Crystal record: Ti4Al3Si5 (Cm)

Ti4Al3Si5 was built from TiSi2 (Cmcm) by replacing 37.5% of the Si by Al in an ordered pattern.

Method
Structure relaxed by PBEsol in a DFT program. Relaxed separately: the machine-learned potential MACE-MPA-0 and r2SCAN.

Computing times, on virtual CPUs of a shared Intel Xeon (Granite Rapids) server
Method | k-points | One run
PBEsol | 7×7×5 | 2.3 min on 1 CPU
r2SCAN | 7×7×5 | 2.3 min on 1 CPU
MACE-MPA-0 | n/a | 1.2 s on 1 CPU
One run is the wall time to compute the 12-atom cell from scratch, at fixed geometry with those k-points, plus any analysis of its bands, orbitals and charges, which differs between methods.

The density of states is a broadened average over interpolated bands, and can be 20% or more from the value at the Fermi level itself.

Structure
{"space_group": "Cm (No. 8)", "abc_angstrom": [7.224, 7.333, 6.843], "angles": [90, 105.33, 90], "sites": [["Si", "2a", 0.6593, 0, 0.1141], ["Si", "2a", 0.1482, 0, 0.1213], ["Al", "4b", 0.0901, 0.2443, 0.8599], ["Al", "2a", 0.9999, 0, 0.4998], ["Si", "2a", 0.5015, 0, 0.5043], ["Si", "4b", 0.2534, 0.25, 0.5124], ["Ti", "2a", 0.8193, 0, 0.8056], ["Ti", "2a", 0.3342, 0, 0.8074], ["Ti", "4b", 0.4252, 0.2421, 0.2014]]}

Stability
At 0 K, PBEsol finds no imaginary vibration at the zone centre. Its PBEsol energy of mixing from TiSi2 and TiAl2 in the Cmcm structure is −9 meV/atom.

Properties
Property | PBEsol | MACE-MPA-0 | r2SCAN
Formation energy (eV/atom) | −0.563 | −0.485 | −0.499
Volume per atom (Å³) | 14.57 | 14.79 | 14.78
Bulk modulus (GPa) | 129 | 129 | n/a
Density of states within 0.4 eV of E_F (states/eV per atom) | 0.44 | n/a | 0.42
Shear modulus (GPa) | 100 | 88 | n/a
Debye temperature from elasticity (K) | 680 | 640 | n/a

It has no band gap in PBEsol, and the states at the Fermi level are mainly Ti d.